Relaxed structures: La2Rh4Ga3Al

In La2Rh4Ga3Al, one Ga atom in 9 (5-fold site) was replaced by Li, Si or Hg. All runs used one cell of 30 atoms, in which the atoms and the lattice relaxed.

La2Rh4Ga3Al (C222), relaxed in r2SCAN:
{"group": "C222", "cell": {"a": 6.09, "b": 6.095, "c": 10.139}, "sites": [["Al", "2d", 0, 0, 0.5], ["Ga", "2c", 0, 0.5, 0.5], ["Ga", "4k", 0.25, 0.25, 0.1222], ["La", "4k", 0.25, 0.25, 0.7618], ["Rh", "2a", 0, 0, 0], ["Rh", "2b", 0, 0.5, 0], ["Rh", "4k", 0.25, 0.25, 0.3725]]}

La2Rh4Ga3Al (C222), relaxed in PBEsol:
{"group": "C222", "cell": {"a": 6.031, "b": 6.035, "c": 10.107}, "sites": [["Al", "2d", 0, 0, 0.5], ["Ga", "2c", 0, 0.5, 0.5], ["Ga", "4k", 0.25, 0.25, 0.1235], ["La", "4k", 0.25, 0.25, 0.7617], ["Rh", "2a", 0, 0, 0], ["Rh", "2b", 0, 0.5, 0], ["Rh", "4k", 0.25, 0.25, 0.3713]]}

La2Rh4Ga3Al (C222), relaxed in HSE06:
{"group": "C222", "cell": {"a": 6.106, "b": 6.115, "c": 10.046}, "sites": [["Al", "2d", 0, 0, 0.5], ["Ga", "2c", 0, 0.5, 0.5], ["Ga", "4k", 0.25, 0.25, 0.1218], ["La", "4k", 0.25, 0.25, 0.7631], ["Rh", "2a", 0, 0, 0], ["Rh", "2b", 0, 0.5, 0], ["Rh", "4k", 0.25, 0.25, 0.374]]}

Li substituting for Ga (5-fold site) in La2Rh4Ga3Al (C222), 1 in 9, relaxed in r2SCAN:
30
Lattice="4.3245 4.3225 0 8.6596 -4.333 0 0 0 -10.0161" pbc="T T T"
Rh 8.666 -4.302 -10.001
Rh 6.525 -2.162 -10.003
Rh 10.79 -2.178 -10.003
Rh 8.65 -0.038 -10.001
Ga 2.166 -0.006 -8.784
Ga 6.49 -0.001 -8.784
Ga 10.82 -0.009 -8.805
La 4.317 2.165 -7.698
La 8.664 2.15 -7.698
La 8.658 -2.17 -7.594
Rh 6.52 -0.052 -6.265
Rh 2.136 0.045 -6.265
Rh 10.82 -0.009 -6.279
Al 4.328 -0.004 -5.052
Ga 6.49 2.158 -5.091
Ga 6.398 -2.198 -4.965
Al 8.68 0.077 -4.985
Ga 2.258 2.191 -4.965
Al 4.301 4.239 -4.985
Rh 8.658 -2.17 -3.917
Rh 4.239 -2.109 -3.698
Rh 4.417 2.102 -3.698
La 2.129 0.039 -2.349
La 6.527 -0.046 -2.349
La 10.82 -0.009 -2.317
Li 8.658 -2.17 -1.297
Ga 8.673 2.137 -1.195
Ga 4.308 2.179 -1.195
Rh 4.328 -0.004 -0.01
Rh 6.49 2.158 -0.013

Li substituting for Ga (5-fold site) in La2Rh4Ga3Al (C222), 1 in 9, relaxed in PBEsol:
30
Lattice="4.2738 4.2705 0 8.5608 -4.2838 0 0 0 -10.0134" pbc="T T T"
Rh 8.572 -4.246 -10.008
Rh 10.658 -2.16 -10.009
Rh 6.459 -2.133 -10.009
Rh 8.545 -0.047 -10.008
Ga 2.147 -0.012 -8.77
Ga 6.409 0.003 -8.77
Ga 10.695 -0.011 -8.803
La 8.579 2.107 -7.684
La 4.251 2.155 -7.684
La 8.559 -2.146 -7.611
Rh 2.114 0.041 -6.281
Rh 6.442 -0.05 -6.281
Rh 10.695 -0.011 -6.298
Ga 6.415 2.131 -5.077
Ga 6.37 -2.17 -4.964
Al 4.278 -0.004 -5.043
Al 8.576 0.027 -4.983
Ga 2.186 2.162 -4.964
Al 4.254 4.234 -4.983
Rh 8.559 -2.146 -3.794
Rh 4.22 -2.111 -3.701
Rh 4.337 2.102 -3.701
La 2.123 0.016 -2.361
La 6.434 -0.025 -2.361
La 10.695 -0.011 -2.318
Li 8.559 -2.146 -1.286
Ga 8.577 2.108 -1.213
Ga 4.253 2.154 -1.213
Rh 4.278 -0.004 -0.016
Rh 6.415 2.131 -0.02

Li substituting for Ga (5-fold site) in La2Rh4Ga3Al (C222), 1 in 9, relaxed in HSE06:
30
Lattice="4.3539 4.3565 0 8.7049 -4.3536 0 0 0 -9.8594" pbc="T T T"
Rh 8.711 -4.32 -9.839
Rh 6.562 -2.168 -9.837
Rh 10.848 -2.184 -9.837
Rh 8.7 -0.032 -9.839
Ga 10.882 0.002 -8.658
Ga 2.175 -0.009 -8.64
Ga 6.531 0.011 -8.64
La 4.355 -2.162 -7.605
La 4.351 2.164 -7.605
La 8.705 -2.176 -7.436
Rh 6.58 -0.082 -6.132
Rh 10.882 0.002 -6.139
Rh 2.126 0.084 -6.132
Ga 6.53 2.179 -5.105
Al 4.353 0.001 -5.012
Al 8.737 0.147 -4.887
Al 4.323 4.211 -4.887
Ga 6.356 -2.219 -4.84
Ga 2.35 2.221 -4.84
Rh 8.705 -2.176 -4.049
Rh 4.173 -2.074 -3.637
Rh 4.533 2.076 -3.637
La 6.583 -0.069 -2.286
La 10.882 0.002 -2.252
La 2.123 0.071 -2.286
Li 8.705 -2.176 -1.324
Ga 4.329 2.206 -1.165
Ga 8.73 2.152 -1.165
Rh 4.353 0.001 -0.018
Rh 6.53 2.179 -0.024

Si substituting for Ga (5-fold site) in La2Rh4Ga3Al (C222), 1 in 9, relaxed in r2SCAN:
30
Lattice="4.288 4.2882 0 8.5691 -4.2813 0 0 0 -10.168" pbc="T T T"
Ga 2.146 -0.003 -8.935
Ga 6.425 0.007 -8.935
Ga 10.714 0.006 -8.926
La 8.57 -2.138 -7.734
La 8.594 2.129 -7.706
La 4.266 2.164 -7.706
Rh 2.154 -0.02 -6.394
Rh 6.418 0.025 -6.394
Rh 10.714 0.006 -6.376
Al 8.582 -4.215 -5.076
Ga 10.642 -2.154 -5.081
Ga 6.499 -2.123 -5.081
Al 8.558 -0.061 -5.076
Al 4.286 0.002 -5.068
Ga 6.43 2.146 -5.053
Rh 8.616 2.114 -3.815
Rh 4.243 2.179 -3.815
Rh 8.57 -2.138 -3.598
La 10.714 0.006 -2.463
La 2.154 -0.011 -2.44
La 6.418 0.016 -2.44
Ga 4.285 2.147 -1.263
Ga 8.575 2.146 -1.263
Si 8.57 -2.138 -1.162
Rh 8.565 -4.239 -0.047
Rh 6.47 -2.143 -0.047
Rh 10.67 -2.133 -0.047
Rh 4.286 0.002 -0.015
Rh 8.576 -0.038 -0.047
Rh 6.43 2.146 -0.014

Si substituting for Ga (5-fold site) in La2Rh4Ga3Al (C222), 1 in 9, relaxed in PBEsol:
30
Lattice="4.2469 4.2468 0 8.4896 -4.2426 0 0 0 -10.1317" pbc="T T T"
Ga 2.124 -0.001 -8.887
Ga 6.367 0.004 -8.887
Ga 10.614 0.004 -8.885
La 8.49 -2.12 -7.708
La 4.231 2.138 -7.682
La 8.507 2.111 -7.682
Rh 2.128 -0.016 -6.378
Rh 6.363 0.018 -6.378
Rh 10.614 0.004 -6.374
Al 8.495 -4.185 -5.056
Ga 6.431 -2.111 -5.062
Ga 10.549 -2.129 -5.062
Al 8.486 -0.055 -5.056
Al 4.246 0.001 -5.052
Ga 6.369 2.125 -5.037
Rh 8.53 2.097 -3.788
Rh 4.208 2.152 -3.788
Rh 8.49 -2.12 -3.582
La 2.127 -0.004 -2.43
La 6.364 0.007 -2.43
La 10.614 0.004 -2.448
Ga 4.244 -2.12 -1.274
Ga 4.247 2.123 -1.274
Si 8.49 -2.12 -1.168
Rh 8.486 -4.206 -0.047
Rh 6.404 -2.124 -0.047
Rh 10.577 -2.116 -0.047
Rh 4.246 0.001 -0.012
Rh 8.494 -0.033 -0.047
Rh 6.369 2.125 -0.012

Si substituting for Ga (5-fold site) in La2Rh4Ga3Al (C222), 1 in 9, relaxed in HSE06:
30
Lattice="4.3023 4.3027 0 8.5789 -4.277 0 0 0 -10.0788" pbc="T T T"
Ga 2.152 -0.004 -8.864
Ga 6.435 0.021 -8.864
Ga 10.734 0.021 -8.837
La 8.583 -2.13 -7.681
La 8.638 2.13 -7.634
La 4.252 2.19 -7.634
Rh 2.182 -0.062 -6.333
Rh 10.734 0.021 -6.282
Rh 6.406 0.079 -6.333
Ga 10.622 -2.174 -5.061
Ga 6.544 -2.086 -5.061
Al 8.613 -4.182 -5.044
Al 8.553 -0.078 -5.044
Al 4.294 0.009 -4.992
Ga 6.445 2.16 -4.95
Rh 8.68 2.097 -3.817
Rh 4.21 2.223 -3.817
Rh 8.583 -2.13 -3.543
La 2.167 -0.016 -2.403
La 6.42 0.033 -2.403
La 10.734 0.021 -2.447
Ga 4.297 2.158 -1.263
Ga 8.593 2.162 -1.263
Si 8.583 -2.13 -1.129
Rh 6.479 -2.14 -0.05
Rh 10.687 -2.12 -0.05
Rh 8.572 -4.234 -0.05
Rh 4.294 0.009 -0.022
Rh 8.595 -0.025 -0.05
Rh 6.445 2.16 -0.021

Hg substituting for Ga (5-fold site) in La2Rh4Ga3Al (C222), 1 in 9, relaxed in r2SCAN:
30
Lattice="4.3589 4.3596 0 8.6863 -4.3281 0 0 0 -10.063" pbc="T T T"
Rh 4.348 0.01 -10.053
Rh 6.528 2.19 -10.053
Rh 6.537 -2.207 -9.983
Rh 10.846 -2.1 -9.983
Rh 8.745 0 -9.982
Rh 12.997 0.053 -9.982
Ga 2.15 0.027 -8.839
Ga 6.547 -0.006 -8.839
Ga 10.871 0.026 -8.675
La 4.305 -2.123 -7.742
La 4.392 2.144 -7.742
La 8.692 -2.154 -7.552
Rh 2.152 0.048 -6.313
Rh 6.545 -0.027 -6.313
Rh 10.871 0.026 -6.158
Al 4.348 0.01 -5.084
Ga 6.528 2.19 -5.123
Ga 6.3 -2.129 -4.998
Al 8.658 0.227 -5.02
Ga 2.396 2.15 -4.998
Al 4.397 4.153 -5.02
Rh 8.692 -2.154 -4.336
Rh 4.202 -2.057 -3.653
Rh 4.495 2.078 -3.653
La 10.871 0.026 -2.426
La 2.199 -0.009 -2.345
La 6.497 0.03 -2.345
Hg 8.692 -2.154 -1.614
Ga 4.314 2.228 -1.154
Ga 8.741 2.152 -1.154

Hg substituting for Ga (5-fold site) in La2Rh4Ga3Al (C222), 1 in 9, relaxed in PBEsol:
30
Lattice="4.3121 4.3154 0 8.6024 -4.2935 0 0 0 -10.0203" pbc="T T T"
Rh 4.305 0.007 -10.01
Rh 6.461 2.165 -10.009
Rh 8.544 -4.24 -9.95
Rh 6.506 -2.201 -9.948
Rh 10.706 -2.078 -9.948
Rh 8.668 -0.039 -9.95
Ga 2.123 0.028 -8.798
Ga 6.487 -0.014 -8.798
Ga 10.762 0.018 -8.607
La 4.266 -2.106 -7.715
La 4.343 2.12 -7.715
La 8.606 -2.139 -7.501
Rh 6.488 -0.054 -6.302
Rh 2.121 0.069 -6.302
Rh 10.762 0.018 -6.116
Al 4.305 0.007 -5.073
Ga 6.461 2.165 -5.138
Ga 6.22 -2.111 -4.951
Al 8.562 0.231 -4.987
Ga 2.39 2.126 -4.951
Al 4.36 4.099 -4.987
Rh 8.606 -2.139 -4.35
Rh 4.129 -2.03 -3.615
Rh 4.48 2.045 -3.615
La 10.762 0.018 -2.424
La 2.185 -0.015 -2.329
La 6.425 0.03 -2.329
Hg 8.606 -2.139 -1.661
Ga 8.664 2.114 -1.144
Ga 4.257 2.216 -1.144

Hg substituting for Ga (5-fold site) in La2Rh4Ga3Al (C222), 1 in 9, relaxed in HSE06:
30
Lattice="4.3871 4.3924 0 8.7178 -4.3359 0 0 0 -9.9254" pbc="T T T"
Rh 4.368 0.019 -9.924
Rh 6.541 -2.174 -9.841
Rh 10.913 -2.124 -9.841
Rh 8.754 0.039 -9.844
Rh 13.087 0.055 -9.844
Ga 2.175 0.01 -8.695
Ga 6.562 0.027 -8.695
Ga 10.921 0.047 -8.608
La 4.326 -2.125 -7.646
La 4.41 2.163 -7.646
La 8.727 -2.149 -7.491
Rh 6.608 -0.057 -6.181
Rh 2.128 0.094 -6.181
Rh 10.921 0.047 -6.079
Ga 6.562 2.215 -5.119
Al 4.368 0.019 -5.046
Ga 6.316 -2.161 -4.89
Al 8.728 0.24 -4.93
Ga 2.42 2.199 -4.89
Al 4.396 4.19 -4.93
Rh 8.727 -2.149 -4.335
Rh 4.177 -2.05 -3.632
Rh 4.56 2.087 -3.632
La 2.198 0.012 -2.311
La 6.539 0.025 -2.311
La 10.921 0.047 -2.306
Hg 8.727 -2.149 -1.582
Ga 4.346 2.243 -1.152
Ga 8.778 2.187 -1.152
Rh 6.562 2.215 -0.001
